Relaxed structures: SrCa

Films of SrCa were cut with (110) or (101) faces. Each has the bulk's composition, and bare surfaces. Indices refer to the conventional cell of the ordered crystal (P4/mmm). On the cubic axes of the simpler crystal in which Ca and Sr aren't told apart, (110) is of the type {100} and (101) is of the type {111}. The in-plane lattice was held at the bulk's, and all atoms relaxed.

SrCa (P4/mmm), relaxed in PBE (VASP):
{"group": "P4/mmm", "cell": {"a": 4.073, "c": 5.874}, "sites": [["Ca", "1a", 0, 0, 0], ["Sr", "1d", 0.5, 0.5, 0.5]]}

The (110) surface of SrCa (P4/mmm), 11.5 Å film, relaxed in PBE (VASP):
8
Lattice="5.8747 0 0 0 5.7601 0 0 0 21.6397" pbc="T T F"
Sr 2.937 0 6.423
Ca 0 2.88 6.715
Ca 0 0 9.37
Sr 2.937 2.88 9.376
Sr 2.937 0 12.264
Ca 0 2.88 12.27
Ca 0 0 14.925
Sr 2.937 2.88 15.217

The (101) surface of SrCa (P4/mmm), 13.4 Å film, relaxed in PBE (VASP):
8
Lattice="7.1485 0 0 0 4.073 0 0 0 23.0389" pbc="T T F"
Sr 1.324 2.036 6.542
Ca 4.846 0 6.662
Ca 2.522 0 9.825
Sr 6.119 2.036 9.867
Ca 0.161 0 13.214
Sr 3.713 2.036 13.172
Ca 4.986 0 16.376
Sr 1.359 2.036 16.497
